Relaxed structures: HfReS2Se2

One point defect at a time was put into HfReS2Se2: Se vacancy; S-on-Se antisite. The perfect cell has 24 atoms. Its lattice was held, and the atoms relaxed.

A neutral Se vacancy in HfReS2Se2 (P-6m2), 24-atom cell, relaxed in PBE+D3(BJ) (GPAW):
{"group": "P3m1", "cell": {"a": 6.848, "c": 12.147}, "sites": [["Hf", "1c", "2/3", "1/3", 0.4994], ["Hf", "3d", 0.1481, 0.2963, 0.5051], ["Re", "1b", "1/3", "2/3", 0.0004], ["Re", "3d", 0.3279, 0.164, 0.0005], ["S", "1c", "2/3", "1/3", 0.1148], ["S", "1c", "2/3", "1/3", 0.8865], ["S", "3d", 0.1675, 0.335, 0.1164], ["S", "3d", 0.1675, 0.335, 0.8843], ["Se", "1b", "1/3", "2/3", 0.61], ["Se", "3d", 0.3349, 0.1674, 0.3538], ["Se", "3d", 0.3401, 0.17, 0.6505]]}

A neutral S-on-Se antisite in HfReS2Se2 (P-6m2), 24-atom cell, relaxed in PBE+D3(BJ) (GPAW):
{"group": "P3m1", "cell": {"a": 6.848, "c": 12.147}, "sites": [["Hf", "1c", "2/3", "1/3", 0.5032], ["Hf", "3d", 0.1677, 0.3355, 0.4965], ["Re", "1b", "1/3", "2/3", 0.0005], ["Re", "3d", 0.3276, 0.1638, 0.0003], ["S", "1b", "1/3", "2/3", 0.368], ["S", "1c", "2/3", "1/3", 0.1147], ["S", "1c", "2/3", "1/3", 0.8856], ["S", "3d", 0.1673, 0.3347, 0.8839], ["S", "3d", 0.1675, 0.3349, 0.1169], ["Se", "1b", "1/3", "2/3", 0.6431], ["Se", "3d", 0.3307, 0.1653, 0.642], ["Se", "3d", 0.3355, 0.1677, 0.3553]]}
